Crystal record: Ag2HfSeTe2 (Cmc21)

This crystal was built from Ag2SnSeTe2 (Cmc21) by replacing Sn by Hf.

How was it computed?
We optimised the atoms and lattice with plane-wave r2SCAN, keeping the symmetry. For comparison we relaxed it with the hybrid HSE06 and PBEsol.

Computing times, on virtual CPUs of a shared AMD EPYC server
Method | k-points | One run
r2SCAN | 5×5×4 | 3 min on 2 CPUs
PBEsol | 5×5×4 | 2.4 min on 1 CPU
HSE06 | 5×5×4 | 1.9 min on 8 CPUs
One run is the wall time to compute the 12-atom cell from scratch, at fixed geometry with those k-points, plus any analysis of its bands, orbitals and charges, which differs between methods.

An atom moved by 1.6 Å as the cell relaxed, so its bonds may not be those that it was built with. Spin-orbit coupling is left out of the properties listed below, though the crystal holds Te.

Where are the atoms?
data_Ag2HfSeTe2
_symmetry_space_group_name_H-M 'Cmc21'
_symmetry_Int_Tables_number 36
_cell_length_a 13.628
_cell_length_b 6.901
_cell_length_c 6.698
_cell_angle_alpha 90
_cell_angle_beta 90
_cell_angle_gamma 90
loop_
_atom_site_label
_atom_site_fract_x
_atom_site_fract_y
_atom_site_fract_z
Se1 0 0.2144 0.1961
Ag1 0.1564 0.0825 0.0051
Hf1 0 0.5512 0.3976
Te1 0.3497 0.1876 0.1397

Ag has 1 Se at 2.65 and 3 Te at 2.87 to 2.92 Å.

What does the calculation predict?
Property | r2SCAN | HSE06 | PBEsol
Band gap (eV) | 0.40 | 0.70 | 0.00
Formation energy (eV/atom) | −0.572 | −0.615 | −0.446
Volume per atom (Å³) | 26.25 | 26.51 | 24.59
Harmonic-mean electron mass (m_e) | 0.435 | n/a | n/a
Harmonic-mean hole mass (m_e) | n/a | 0.24 | n/a
Highest TO phonon at Γ (cm⁻¹) | 224 | n/a | 222

In r2SCAN the gap is nearly direct; the valence edge is mainly Te p; the conduction edge is mainly Hf d. r2SCAN+rVV10 in a DFT program has no result, as its electronic state failed the program's own checks.

What is known of its stability?
At 0 K, r2SCAN finds a vibration that is very soft or unstable.